Relaxed structures: BPO4

Biaxial strain was applied to BPO4 in the (001) plane. Positive strain is tensile. The atoms and the rest of the lattice relaxed, so that the only stress is the imposed one.

BPO4 (I-4), +0.5% biaxial strain in the (001) plane, relaxed in r2SCAN (VASP) (doubtful):
{"group": "I-4", "cell": {"a": 4.376, "c": 6.643}, "sites": [["B", "2d", 0, 0.5, 0.75], ["O", "8g", 0.1353, 0.7421, 0.8733], ["P", "2a", 0, 0, 0]]}

BPO4 (I-4), +0.5% biaxial strain in the (001) plane, relaxed in PBEsol (Quantum ESPRESSO):
{"group": "I-4", "cell": {"a": 4.399, "c": 6.656}, "sites": [["B", "2d", 0, 0.5, 0.75], ["O", "8g", 0.1364, 0.7408, 0.873], ["P", "2a", 0, 0, 0]]}

BPO4 (I-4), +0.5% biaxial strain in the (001) plane, relaxed in LDA (CP2K):
{"group": "I-4", "cell": {"a": 4.301, "c": 6.624}, "sites": [["B", "2d", 0, 0.5, 0.75], ["O", "8g", 0.1457, 0.7402, 0.8732], ["P", "2a", 0, 0, 0]]}

BPO4 (I-4), +1% biaxial strain in the (001) plane, relaxed in r2SCAN (VASP) (doubtful):
{"group": "I-4", "cell": {"a": 4.398, "c": 6.624}, "sites": [["B", "2d", 0, 0.5, 0.75], ["O", "8g", 0.1332, 0.7422, 0.8733], ["P", "2a", 0, 0, 0]]}

BPO4 (I-4), +1% biaxial strain in the (001) plane, relaxed in PBEsol (Quantum ESPRESSO):
{"group": "I-4", "cell": {"a": 4.421, "c": 6.638}, "sites": [["B", "2d", 0, 0.5, 0.75], ["O", "8g", 0.1343, 0.7409, 0.873], ["P", "2a", 0, 0, 0]]}

BPO4 (I-4), +1% biaxial strain in the (001) plane, relaxed in LDA (CP2K):
{"group": "I-4", "cell": {"a": 4.322, "c": 6.605}, "sites": [["B", "2d", 0, 0.5, 0.75], ["O", "8g", 0.1437, 0.7403, 0.8732], ["P", "2a", 0, 0, 0]]}

BPO4 (I-4), +1.5% biaxial strain in the (001) plane, relaxed in LDA (CP2K):
{"group": "I-4", "cell": {"a": 4.344, "c": 6.586}, "sites": [["B", "2d", 0, 0.5, 0.75], ["O", "8g", 0.1418, 0.7404, 0.8732], ["P", "2a", 0, 0, 0]]}

BPO4 (I-4), +1.5% biaxial strain in the (001) plane, other dimensions held, relaxed in r2SCAN (VASP) (doubtful):
{"group": "I-4", "cell": {"a": 4.419, "c": 6.661}, "sites": [["B", "2d", 0, 0.5, 0.75], ["O", "8g", 0.1294, 0.7424, 0.8733], ["P", "2a", 0, 0, 0]]}

BPO4 (I-4), +1.5% biaxial strain in the (001) plane, other dimensions held, relaxed in PBEsol (Quantum ESPRESSO):
{"group": "I-4", "cell": {"a": 4.442, "c": 6.674}, "sites": [["B", "2d", 0, 0.5, 0.75], ["O", "8g", 0.1305, 0.7412, 0.873], ["P", "2a", 0, 0, 0]]}

BPO4 (I-4), +1.5% biaxial strain in the (001) plane, other dimensions held, relaxed in LDA (CP2K):
{"group": "I-4", "cell": {"a": 4.344, "c": 6.644}, "sites": [["B", "2d", 0, 0.5, 0.75], ["O", "8g", 0.14, 0.7406, 0.8732], ["P", "2a", 0, 0, 0]]}
